Crystal record: Eu2Ru3Ga5 (Ibam)

The starting structure is that of Ho2Ru3Ge5 (Ibam), with Ho replaced by Eu, and Ge replaced by Ga.

Method
VASP relaxed the atoms and the lattice in PBE+U, with PBE PAW potentials (Ga_d, Ru_pv, Eu), a 520 eV cutoff, Gaussian smearing of 0.1 eV, U = 6 eV on Eu f and 5×5×5 k-points along the computed cell's own vectors. The spins are collinear and spin–orbit coupling is left out, so no moment has an orbital part. An atom's moment is the part within a sphere round it, so the atoms' moments needn't add up to the cell's. In a test, a search of spin orders like the one below ended with antiparallel spins for three in four known antiferromagnets, and with parallel ones for seven in eight ferromagnets.

Computing times, on virtual CPUs of a shared Intel Xeon server
Method | k-points | Work | Runs | Total CPU time
PBE+U (VASP) | 5×5×5 | 1 cell of 20 atoms, relaxed | 5 | 75 h
A total includes any relaxation, mostly from another method's geometry, and further runs for band edges, spin states, other properties or references, whose cells and meshes can differ.

The PBE+U formation energy is against the pure elements, each relaxed by the same method, and has no fitted corrections. In a test on known compounds, such values lay typically 0.05 eV per atom from measured enthalpies, and over 0.18 in one case of ten. It doesn't show whether the crystal is stable against other compounds.

Structure
The crystal is orthorhombic, Ibam (No. 72), with a = 10.030 Å, b = 12.951 Å, c = 5.923 Å. These and the sites are of the conventional cell, and the computed one has 20 atoms.

Element | Site | Position | Spin moment in PBE+U (μB)
Ga | 4b | 0, 1/2, 1/4 | 0.00
Ga | 8g | 0, 0.2032, 1/4 | 0.00
Ga | 8j | 0.3170, 0.4179, 0 | 0.00
Ru | 4a | 0, 0, 1/4 | 0.11
Ru | 8j | 0.0768, 0.3524, 0 | −0.09
Eu | 8j | 0.2714, 0.1473, 0 | 6.69

Results
Net spin moment of the 20-atom cell: PBE+U gives 28.37 μB
Formation energy: PBE+U gives −0.324 eV/atom
Volume: PBE+U gives 19.24 Å³ per atom

In PBE+U the state given has parallel spins, and no gap or one of under 0.1 eV. Its spins started with sizes of 7 μB on Eu. The crystal was first relaxed from a start with parallel spins, and two other patterns of signs were then tried at that geometry. The first state is the one given. The nearest other had antiparallel spins that cancel, and lay 2 meV per atom of Eu above it. So small a difference leaves the true order open. The relaxation kept the symmetry of the atoms and their starting spins. Any distortions of under 0.02 Å were then averaged out.